Relaxed structures: CoNiB

Hydrostatic pressure was applied to CoNiB. The atoms and the lattice relaxed at each pressure.

CoNiB (Fmmm), spin-polarized, relaxed in SCAN (VASP) (doubtful):
{"group": "Fmmm", "cell": {"a": 4.207, "b": 6.89, "c": 7.069}, "sites": [["B", "8f", 0.25, 0.25, 0.25], ["Co", "8h", 0, 0.1706, 0.5], ["Ni", "8i", 0, 0, 0.1663]]}

CoNiB (Fmmm), at 4 GPa, spin-polarized, relaxed in PBEsol (VASP):
{"group": "Fmmm", "cell": {"a": 4.13, "b": 6.909, "c": 6.957}, "sites": [["B", "8f", 0.25, 0.25, 0.25], ["Co", "8i", 0, 0, 0.3345], ["Ni", "8h", 0, 0.167, 0]]}

CoNiB (Fmmm), at 8 GPa, spin-polarized, relaxed in PBEsol (VASP):
{"group": "Fmmm", "cell": {"a": 4.109, "b": 6.884, "c": 6.928}, "sites": [["B", "8f", 0.25, 0.25, 0.25], ["Co", "8i", 0, 0, 0.3348], ["Ni", "8h", 0, 0.1667, 0]]}

CoNiB (Fmmm), at 16 GPa, spin-polarized, relaxed in PBEsol (VASP):
{"group": "Fmmm", "cell": {"a": 4.073, "b": 6.838, "c": 6.874}, "sites": [["B", "8f", 0.25, 0.25, 0.25], ["Co", "8i", 0, 0, 0.3352], ["Ni", "8h", 0, 0.1662, 0]]}

CoNiB (Fmmm), at 16 GPa, spin-polarized, relaxed in SCAN (VASP) (doubtful):
{"group": "Fmmm", "cell": {"a": 4.121, "b": 6.839, "c": 6.859}, "sites": [["B", "8f", 0.25, 0.25, 0.25], ["Co", "8i", 0, 0, 0.3348], ["Ni", "8h", 0, 0.1683, 0]]}
